Relaxed structures: Cd4ZnTe5

In Cd4ZnTe5, every Zn atom was replaced by Be, Mg or Hg. Each began in the structure of Cd4ZnTe5, and the atoms and the lattice relaxed within its symmetry.

Cd4ZnTe5 (Imm2), relaxed in r2SCAN:
{"group": "Imm2", "cell": {"a": 4.564, "b": 22.889, "c": 6.473}, "sites": [["Cd", "4d", 0, 0.0961, 0.0017], ["Cd", "4d", 0, 0.3027, 0.9989], ["Te", "2a", 0, 0, 0.2793], ["Te", "4d", 0, 0.1997, 0.2417], ["Te", "4d", 0, 0.4059, 0.2418], ["Zn", "2b", 0, 0.5, 0.0024]]}

Cd4ZnTe5 (Imm2), relaxed in PBEsol:
{"group": "Imm2", "cell": {"a": 4.521, "b": 22.657, "c": 6.407}, "sites": [["Cd", "4d", 0, 0.0962, 0.9985], ["Cd", "4d", 0, 0.3027, 0.0008], ["Te", "2a", 0, 0, 0.7214], ["Te", "4d", 0, 0.1997, 0.7579], ["Te", "4d", 0, 0.4058, 0.7579], ["Zn", "2b", 0, 0.5, 0.9984]]}

Cd4BeTe5 (Imm2), relaxed in PBEsol:
{"group": "Imm2", "cell": {"a": 4.434, "b": 22.338, "c": 6.333}, "sites": [["Be", "2b", 0, 0.5, 0.0084], ["Cd", "4d", 0, 0.0919, 0.0042], ["Cd", "4d", 0, 0.3057, 0.9974], ["Te", "2a", 0, 0, 0.3078], ["Te", "4d", 0, 0.1993, 0.232], ["Te", "4d", 0, 0.4119, 0.2333]]}

Cd4MgTe5 (Imm2), relaxed in r2SCAN:
{"group": "Imm2", "cell": {"a": 4.629, "b": 23.115, "c": 6.533}, "sites": [["Cd", "4d", 0, 0.0993, 0.0001], ["Cd", "4d", 0, 0.3006, 0.9994], ["Mg", "2b", 0, 0.5, 0.0019], ["Te", "2a", 0, 0, 0.743], ["Te", "4d", 0, 0.1999, 0.7509], ["Te", "4d", 0, 0.4016, 0.7522]]}

Cd4MgTe5 (Imm2), relaxed in PBEsol:
{"group": "Imm2", "cell": {"a": 4.588, "b": 22.904, "c": 6.472}, "sites": [["Cd", "4d", 0, 0.0997, 0.9999], ["Cd", "4d", 0, 0.3003, 0.0005], ["Mg", "2b", 0, 0.5, 0.9983], ["Te", "2a", 0, 0, 0.254], ["Te", "4d", 0, 0.1999, 0.2498], ["Te", "4d", 0, 0.4009, 0.2488]]}

Cd4HgTe5 (Imm2), relaxed in r2SCAN:
{"group": "Imm2", "cell": {"a": 4.643, "b": 23.194, "c": 6.556}, "sites": [["Cd", "4d", 0, 0.1001, 0.0001], ["Cd", "4d", 0, 0.3, 0.0002], ["Hg", "2b", 0, 0.5, 0.0002], ["Te", "2a", 0, 0, 0.7514], ["Te", "4d", 0, 0.2, 0.7497], ["Te", "4d", 0, 0.3997, 0.7493]]}
